Relaxed structures: CrAu4

In CrAu4, a fraction x of the Cr atoms was replaced by Mo. Every composition used one cell of 15 atoms with 3 of these sites, and the atoms and the lattice relaxed.

CrAu4 (I4/m), spin-polarized, relaxed in r2SCAN (VASP):
{"group": "I4/m", "cell": {"a": 6.497, "c": 4.067}, "sites": [["Au", "8h", 0.1022, 0.703, 0.5], ["Cr", "2a", 0, 0, 0]]}

CrMo2Au12 (I4/m), spin-polarized, relaxed in r2SCAN (VASP):
{"group": "I4/m", "cell": {"a": 6.513, "c": 12.184}, "sites": [["Au", "8h", 0.0996, 0.7021, 0], ["Au", "16i", 0.1037, 0.7046, 0.3336], ["Cr", "2b", 0, 0, 0.5], ["Mo", "4e", 0, 0, 0.1677]]}

CrMo2Au12 (I4/m), spin-polarized, relaxed in PBEsol (VASP):
{"group": "I4/m", "cell": {"a": 6.427, "c": 12.025}, "sites": [["Au", "8h", 0.1001, 0.7023, 0], ["Au", "16i", 0.1059, 0.705, 0.3335], ["Cr", "2b", 0, 0, 0.5], ["Mo", "4e", 0, 0, 0.1671]]}

MoAu4 (I4/m), relaxed in r2SCAN (VASP):
{"group": "I4/m", "cell": {"a": 6.43, "c": 4.125}, "sites": [["Au", "8h", 0.1052, 0.7045, 0.5], ["Mo", "2a", 0, 0, 0]]}

MoAu4 (I4/m), relaxed in PBEsol (VASP):
{"group": "I4/m", "cell": {"a": 6.377, "c": 4.073}, "sites": [["Au", "8h", 0.1051, 0.7039, 0.5], ["Mo", "2a", 0, 0, 0]]}
